TiWNb3Ru5 (Pm)

TiWNb3Ru5 was built from TiTaNb3Ru5 (Pm; itself made from NbRu by substitution) by replacing Ta by W.

Method
PBE: plane-wave DFT, gave the structure
SevenNet-l3i5: machine-learned potential, relaxed for itself
r2SCAN: meta-GGA DFT, relaxed for itself

Computing times, on virtual CPUs of a shared Intel Xeon (Granite Rapids) server
Method | k-points | One run
PBE | 5×11×5 | 4 min on 1 CPU
r2SCAN | 5×11×5 | 2.8 min on 2 CPUs
SevenNet-l3i5 | n/a | 1.1 s on 1 CPU
One run is the wall time to compute the 10-atom cell from scratch, at fixed geometry with those k-points, plus any analysis of its bands, orbitals and charges, which differs between methods.

The density of states is a broadened average over interpolated bands, and can be 20% or more from the value at the Fermi level itself.

Structure
The crystal is monoclinic (Pm). Its primitive cell in extended XYZ format, in Å:
10
Lattice="-0.3748 0 6.8961 0 -3.043 0 7.4325 0 -0.3763" pbc="T T T"
Ti 5.713 0 3.735
Nb 1.462 0 2.971
Nb 2.673 0 5.381
Nb 4.301 0 0.887
Ru 6.589 -1.522 1.714
Ru 0.277 -1.522 4.921
Ru 1.963 -1.522 0.737
Ru 3.738 -1.522 3.119
Ru 5.054 -1.522 5.788
W 7.421 0 -0.29

Properties
Property | PBE | SevenNet-l3i5 | r2SCAN
Formation energy (eV/atom) | −0.270 | −0.267 | −0.318
Volume per atom (Å³) | 15.55 | 15.77 | 15.34
Density of states at E_F (states/eV per atom) | 0.66 | n/a | 0.58

It has no band gap in PBE, and the states at the Fermi level are mainly Ru d and Nb d.

Stability
At 0 K, SevenNet-l3i5 finds it unstable, with imaginary vibration in a supercell of 40 atoms (down to 47i cm⁻¹).